Relaxed structures: Ni

In pure Ni, the spins of the Ni atoms were started parallel, alternating in sign from one plane of Ni to the next, or absent. The atoms, the lattice and the sizes of the moments relaxed in each state.

Ni (started in Fm-3m), spins alternating (111) planes, relaxed in PBEsol (VASP):
{"group": "R-3m", "cell": {"a": 2.444, "c": 5.99}, "sites": [["Ni", "3a", 0, 0, 0]]}
